Relaxed structures: In3GaO6

In In3GaO6, one Ga atom in 4 (site 1 of 2) was replaced by Mg, Si or Sn. All runs used one cell of 40 atoms, in which the atoms and the lattice relaxed.

In3GaO6 (R-3), relaxed in PBEsol:
{"group": "R-3", "cell": {"a": 8.941, "c": 10.612}, "sites": [["Ga", "3a", 0, 0, 0], ["Ga", "3b", 0, 0, 0.5], ["In", "18f", 0.0425, 0.2664, 0.2072], ["O", "18f", 0.0243, 0.2042, 0.4031], ["O", "18f", 0.027, 0.1851, 0.8827]]}

Mg substituting for Ga (site 1 of 2) in In3GaO6 (R-3), 1 in 4, spin-polarized, relaxed in PBEsol:
{"group": "R-3", "cell": {"a": 8.958, "c": 21.256}, "sites": [["Ga", "3b", 0, 0, 0.5], ["Ga", "6c", 0, 0, 0.2499], ["In", "18f", 0.0419, 0.2641, 0.8968], ["In", "18f", 0.0419, 0.2664, 0.3969], ["Mg", "3a", 0, 0, 0], ["O", "18f", 0.0228, 0.1835, 0.5582], ["O", "18f", 0.0252, 0.2042, 0.2985], ["O", "18f", 0.0263, 0.203, 0.7987], ["O", "18f", 0.0286, 0.1904, 0.0609]]}

Si substituting for Ga (site 1 of 2) in In3GaO6 (R-3), 1 in 4, relaxed in PBEsol:
{"group": "R-3", "cell": {"a": 8.945, "c": 21.095}, "sites": [["Ga", "3b", 0, 0, 0.5], ["Ga", "6c", 0, 0, 0.2503], ["In", "18f", 0.0421, 0.2665, 0.3961], ["In", "18f", 0.0423, 0.2661, 0.8974], ["O", "18f", 0.0244, 0.207, 0.7982], ["O", "18f", 0.0244, 0.2042, 0.2983], ["O", "18f", 0.0245, 0.1737, 0.0523], ["O", "18f", 0.0329, 0.188, 0.5591], ["Si", "3a", 0, 0, 0]]}

Si substituting for Ga (site 1 of 2) in In3GaO6 (R-3), 1 in 4, relaxed in r2SCAN:
{"group": "R-3", "cell": {"a": 8.941, "c": 21.043}, "sites": [["Ga", "3b", 0, 0, 0.5], ["Ga", "6c", 0, 0, 0.2504], ["In", "18f", 0.042, 0.2668, 0.3963], ["In", "18f", 0.0423, 0.2664, 0.8975], ["O", "18f", 0.0242, 0.1733, 0.0522], ["O", "18f", 0.0242, 0.2036, 0.2985], ["O", "18f", 0.0242, 0.2063, 0.7983], ["O", "18f", 0.0325, 0.1879, 0.559], ["Si", "3a", 0, 0, 0]]}

Sn substituting for Ga (site 1 of 2) in In3GaO6 (R-3), 1 in 4, relaxed in PBEsol:
{"group": "R-3", "cell": {"a": 9.001, "c": 21.508}, "sites": [["Ga", "3b", 0, 0, 0.5], ["Ga", "6c", 0, 0, 0.2509], ["In", "18f", 0.0427, 0.2716, 0.8937], ["In", "18f", 0.0445, 0.2652, 0.396], ["O", "18f", 0.0238, 0.2036, 0.7977], ["O", "18f", 0.0239, 0.205, 0.2984], ["O", "18f", 0.0269, 0.1875, 0.0617], ["O", "18f", 0.0277, 0.1844, 0.5585], ["Sn", "3a", 0, 0, 0]]}

Sn substituting for Ga (site 1 of 2) in In3GaO6 (R-3), 1 in 4, relaxed in r2SCAN:
{"group": "R-3", "cell": {"a": 8.998, "c": 21.451}, "sites": [["Ga", "3b", 0, 0, 0.5], ["Ga", "6c", 0, 0, 0.2509], ["In", "18f", 0.0428, 0.272, 0.8939], ["In", "18f", 0.0444, 0.2654, 0.3962], ["O", "18f", 0.0236, 0.2029, 0.7979], ["O", "18f", 0.0237, 0.2044, 0.2986], ["O", "18f", 0.0265, 0.1872, 0.0614], ["O", "18f", 0.0274, 0.1843, 0.5584], ["Sn", "3a", 0, 0, 0]]}
